Relaxed structures: La2YScO6

In La2YScO6, every Sc atom was replaced by Al, Ti or Lu. Each began in the structure of La2YScO6, and the atoms and the lattice relaxed within its symmetry.

La2YScO6 (P3m1), unstable to distortion according to a learned potential, relaxed in PBE (VASP):
{"group": "P3m1", "cell": {"a": 3.777, "c": 11.763}, "sites": [["La", "1a", 0, 0, 0.1365], ["La", "1b", "1/3", "2/3", 0.8644], ["O", "1a", 0, 0, 0.3424], ["O", "1a", 0, 0, 0.796], ["O", "1b", "1/3", "2/3", 0.1937], ["O", "1b", "1/3", "2/3", 0.6519], ["O", "1c", "2/3", "1/3", 0.5061], ["O", "1c", "2/3", "1/3", 0.991], ["Sc", "1a", 0, 0, 0.6209], ["Y", "1b", "1/3", "2/3", 0.3971]]}

La2YAlO6 (P3m1), unstable to distortion according to a learned potential, relaxed in PBE (VASP):
{"group": "P3m1", "cell": {"a": 3.75, "c": 11.557}, "sites": [["Al", "1a", 0, 0, 0.6251], ["La", "1a", 0, 0, 0.1413], ["La", "1b", "1/3", "2/3", 0.8613], ["O", "1a", 0, 0, 0.3478], ["O", "1a", 0, 0, 0.7831], ["O", "1b", "1/3", "2/3", 0.1946], ["O", "1b", "1/3", "2/3", 0.6402], ["O", "1c", "2/3", "1/3", 0.5125], ["O", "1c", "2/3", "1/3", 0.9826], ["Y", "1b", "1/3", "2/3", 0.4116]]}

La2YTiO6 (P3m1), spin-polarized, unstable to distortion according to a learned potential, relaxed in PBE (VASP):
{"group": "P3m1", "cell": {"a": 3.795, "c": 11.322}, "sites": [["La", "1a", 0, 0, 0.1389], ["La", "1b", "1/3", "2/3", 0.8573], ["O", "1a", 0, 0, 0.3547], ["O", "1a", 0, 0, 0.7883], ["O", "1b", "1/3", "2/3", 0.197], ["O", "1b", "1/3", "2/3", 0.6395], ["O", "1c", "2/3", "1/3", 0.5152], ["O", "1c", "2/3", "1/3", 0.989], ["Ti", "1a", 0, 0, 0.6118], ["Y", "1b", "1/3", "2/3", 0.4082]]}

La2YLuO6 (P3m1), unstable to distortion according to a learned potential, relaxed in PBE (VASP):
{"group": "P3m1", "cell": {"a": 3.794, "c": 11.94}, "sites": [["La", "1a", 0, 0, 0.1333], ["La", "1b", "1/3", "2/3", 0.8666], ["Lu", "1a", 0, 0, 0.6185], ["O", "1a", 0, 0, 0.3394], ["O", "1a", 0, 0, 0.8029], ["O", "1b", "1/3", "2/3", 0.1927], ["O", "1b", "1/3", "2/3", 0.6585], ["O", "1c", "2/3", "1/3", 0.503], ["O", "1c", "2/3", "1/3", 0.9967], ["Y", "1b", "1/3", "2/3", 0.3883]]}

La2YAlO6 (P3m1), held on the lattice of La2YScO6, relaxed in PBE (VASP):
{"group": "P3m1", "cell": {"a": 3.777, "c": 11.764}, "sites": [["Al", "1a", 0, 0, 0.628], ["La", "1a", 0, 0, 0.1434], ["La", "1b", "1/3", "2/3", 0.8622], ["O", "1a", 0, 0, 0.3468], ["O", "1a", 0, 0, 0.7832], ["O", "1b", "1/3", "2/3", 0.1928], ["O", "1b", "1/3", "2/3", 0.6408], ["O", "1c", "2/3", "1/3", 0.5104], ["O", "1c", "2/3", "1/3", 0.9799], ["Y", "1b", "1/3", "2/3", 0.4126]]}
